Computed properties of RuRhTi2 (P4/mmm)

RuRhTi2 was derived from RuRhAl2 (P4/mmm; itself made from RuAl by substitution) by replacing Al by Ti.

Method
PBEsol: plane-wave DFT (Quantum ESPRESSO), gave the structure
PET-OMat-S: machine-learned potential, relaxed for itself
r2SCAN: meta-GGA DFT (VASP), at the PBEsol geometry
PBE: plane-wave DFT (VASP), relaxed for itself

Computing times, on virtual CPUs of a shared server
Method | k-points | One run
PBEsol (Quantum ESPRESSO) | 8×8×12 | 2 min on 2 CPUs
PBE (VASP) | 8×8×12 | not given
r2SCAN (VASP) | 8×8×12 | not given
PET-OMat-S | n/a | under 1 s on 1 CPU
One run is the wall time to compute the 4-atom cell from scratch, at fixed geometry with those k-points, plus any analysis of its bands, orbitals and charges, which differs between methods.

The density of states is a broadened average over interpolated bands, and can be 20% or more from the value at the Fermi level itself. The Fermi velocity is from interpolated bands, which at times puts it 10 to 20% too low.

Properties
Property | Method and value
Formation energy (eV/atom) | PBEsol gives −0.745, PET-OMat-S gives −0.730, PBE gives −0.724
Volume per atom (Å³) | PBEsol gives 14.26, PET-OMat-S gives 14.77, PBE gives 14.76
Bulk modulus (GPa) | PET-OMat-S gives 190
Density of states at E_F (states/eV per atom) | PBEsol gives 0.77, r2SCAN gives 0.70, PBE gives 0.82
Mean Fermi velocity (10⁵ m/s) | PBEsol gives 3.9, r2SCAN gives 4.1, PBE gives 3.7

It has no band gap in PBEsol, and the states at the Fermi level are mainly Ti d and Rh d.

Stability
At 0 K, PET-OMat-S finds no imaginary vibration in a supercell of 64 atoms.

Structure
data_RuRhTi2
_symmetry_space_group_name_H-M 'P4/mmm'
_symmetry_Int_Tables_number 123
_cell_length_a 4.295
_cell_length_b 4.295
_cell_length_c 3.092
_cell_angle_alpha 90
_cell_angle_beta 90
_cell_angle_gamma 90
loop_
_atom_site_label
_atom_site_fract_x
_atom_site_fract_y
_atom_site_fract_z
Ti1 0 0.5 0
Ru1 0 0 0.5
Rh1 0.5 0.5 0.5